Relaxed structures: BaSrF4

Films of BaSrF4 with (100) faces were cut to different thicknesses. Each has the bulk's composition, and bare surfaces. Indices refer to the conventional cell of the ordered crystal (P4/nmm). On the cubic axes of the simpler crystal in which Sr and Ba aren't told apart, (100) is of the type {110}. The in-plane lattice was held at the bulk's, and all atoms relaxed.

BaSrF4 (P4/nmm), relaxed in r2SCAN (VASP):
{"group": "P4/nmm", "origin": 2, "cell": {"a": 4.223, "c": 12.072}, "sites": [["Ba", "2c", 0.25, 0.25, 0.6326], ["F", "2a", 0.25, 0.75, 0], ["F", "2b", 0.25, 0.75, 0.5], ["F", "4f", 0.25, 0.75, 0.2351], ["Sr", "2c", 0.25, 0.25, 0.1172]]}

The (100) surface of BaSrF4 (P4/nmm), 4.2 Å film, relaxed in r2SCAN (VASP):
12
Lattice="12.0723 0 0 0 4.2227 0 0 0 15.098" pbc="T T F"
F 7.555 2.111 6.441
F 4.577 2.111 6.452
F 10.704 2.111 6.543
Ba 6.063 0 6.648
F 1.314 2.111 6.556
Sr 12.044 0 6.829
Sr 9.083 2.111 8.269
F 7.74 0 8.542
Ba 2.991 2.111 8.45
F 4.477 0 8.646
F 10.422 0 8.555
F 1.499 0 8.657

The (100) surface of BaSrF4 (P4/nmm), 4.2 Å film, relaxed in PBEsol (GPAW):
12
Lattice="12.0124 0 0 0 4.2051 0 0 0 15.098" pbc="T T F"
F 4.55 2.103 6.444
F 7.52 2.103 6.438
F 10.654 2.103 6.55
F 1.3 2.103 6.562
Ba 6.033 0 6.665
Sr 11.983 0 6.85
Sr 9.039 2.103 8.248
Ba 2.976 2.103 8.433
F 7.709 0 8.536
F 10.368 0 8.548
F 1.49 0 8.66
F 4.459 0 8.654

The (100) surface of BaSrF4 (P4/nmm), 6.3 Å film, relaxed in r2SCAN (VASP):
18
Lattice="12.0723 0 0 0 4.2227 0 0 0 17.196" pbc="T T F"
Ba 6.121 0 6.51
F 1.279 2.111 6.519
F 4.627 2.111 6.456
F 7.589 2.111 6.568
F 10.65 2.111 6.622
Sr 11.986 0 6.671
F 1.363 0 8.598
F 4.598 0 8.598
F 7.651 0 8.598
F 10.53 0 8.598
Ba 2.984 2.111 8.598
Sr 9.089 2.111 8.598
Sr 11.986 0 10.525
F 7.589 2.111 10.628
F 10.65 2.111 10.574
Ba 6.121 0 10.686
F 1.279 2.111 10.677
F 4.627 2.111 10.74

The (100) surface of BaSrF4 (P4/nmm), 6.3 Å film, relaxed in PBEsol (GPAW):
18
Lattice="12.0124 0 0 0 4.2051 0 0 0 17.196" pbc="T T F"
Ba 6.092 0 6.524
F 1.268 2.103 6.529
F 4.6 2.103 6.464
F 7.562 2.103 6.567
F 10.599 2.103 6.642
Sr 11.925 0 6.69
F 1.354 0 8.598
F 4.573 0 8.598
F 7.614 0 8.598
F 10.477 0 8.598
Ba 2.967 2.103 8.598
Sr 9.045 2.103 8.598
Sr 11.925 0 10.506
F 7.562 2.103 10.629
F 10.599 2.103 10.554
Ba 6.092 0 10.672
F 1.268 2.103 10.667
F 4.6 2.103 10.732

The (100) surface of BaSrF4 (P4/nmm), 8.4 Å film, relaxed in r2SCAN (VASP):
24
Lattice="12.0723 0 0 0 4.2227 0 0 0 19.294" pbc="T T F"
F 4.653 2.111 6.38
Ba 6.15 0 6.543
F 1.249 2.111 6.468
F 7.615 2.111 6.562
F 10.637 2.111 6.634
Sr 11.962 0 6.728
Ba 2.98 2.111 8.429
Sr 9.095 2.111 8.549
F 1.376 0 8.612
F 4.581 0 8.579
F 7.659 0 8.636
F 10.533 0 8.665
F 10.594 2.111 10.629
Sr 12.032 0 10.745
F 1.396 2.111 10.658
F 4.473 2.111 10.715
F 7.678 2.111 10.682
Ba 6.074 0 10.865
Sr 9.165 2.111 12.566
F 1.439 0 12.732
F 10.49 0 12.66
F 7.805 0 12.826
Ba 2.904 2.111 12.751
F 4.401 0 12.914

The (100) surface of BaSrF4 (P4/nmm), 8.4 Å film, relaxed in PBEsol (GPAW):
24
Lattice="12.0124 0 0 0 4.2051 0 0 0 19.294" pbc="T T F"
F 4.626 2.103 6.385
F 1.238 2.103 6.484
Ba 6.12 0 6.566
F 7.588 2.103 6.573
F 10.587 2.103 6.662
Sr 11.901 0 6.756
Ba 2.964 2.103 8.427
Sr 9.051 2.103 8.549
F 1.368 0 8.617
F 4.555 0 8.587
F 7.62 0 8.645
F 10.478 0 8.671
F 1.389 2.103 10.649
F 10.543 2.103 10.623
Sr 11.971 0 10.745
F 4.454 2.103 10.707
F 7.641 2.103 10.677
Ba 6.045 0 10.867
Sr 9.121 2.103 12.538
F 10.435 0 12.632
F 1.422 0 12.721
Ba 2.89 2.103 12.728
F 7.771 0 12.81
F 4.384 0 12.909
